Relaxed structures: Cu4SbAs

In Cu4SbAs, every Cu atom was replaced by Zn, Ag or Au. Each began in the structure of Cu4SbAs, and the atoms and the lattice relaxed within its symmetry.

Au4SbAs (P4mm), held on the lattice of Cu4SbAs, relaxed in PBE (GPAW):
{"group": "P4mm", "cell": {"a": 3.944, "c": 6.048}, "sites": [["As", "1b", 0.5, 0.5, 0.298], ["Au", "1a", 0, 0, 0.3035], ["Au", "1b", 0.5, 0.5, 0.6873], ["Au", "2c", 0, 0.5, 0.0051], ["Sb", "1a", 0, 0, 0.701]]}
